Relaxed structures: Na3MoO3F3

In Na3MoO3F3, every Na atom was replaced by Li, K or Rb. Each began in the structure of Na3MoO3F3, and the atoms and the lattice relaxed within its symmetry.

K3MoO3F3 (R3), relaxed in LDA (GPAW):
{"group": "R3", "cell": {"a": 6.054, "c": 14.671}, "sites": [["F", "9b", 0.1158, 0.7131, 0.3047], ["K", "3a", 0, 0, 0.2271], ["K", "3a", 0, 0, 0.4916], ["K", "3a", 0, 0, 0.9898], ["Mo", "3a", 0, 0, 0.7371], ["O", "9b", 0.0476, 0.4458, 0.4537]]}

Rb3MoO3F3 (R3), relaxed in PBEsol (our DFT code):
{"group": "R3", "cell": {"a": 6.439, "c": 15.713}, "sites": [["F", "9b", 0.1336, 0.7245, 0.3095], ["Mo", "3a", 0, 0, 0.7362], ["O", "9b", 0.0586, 0.4634, 0.4512], ["Rb", "3a", 0, 0, 0.2265], ["Rb", "3a", 0, 0, 0.4895], ["Rb", "3a", 0, 0, 0.9867]]}

Rb3MoO3F3 (R3), relaxed in LDA (GPAW):
{"group": "R3", "cell": {"a": 6.306, "c": 15.065}, "sites": [["F", "9b", 0.1304, 0.7208, 0.3082], ["Mo", "3a", 0, 0, 0.7376], ["O", "9b", 0.0567, 0.4609, 0.4534], ["Rb", "3a", 0, 0, 0.2278], ["Rb", "3a", 0, 0, 0.486], ["Rb", "3a", 0, 0, 0.9845]]}
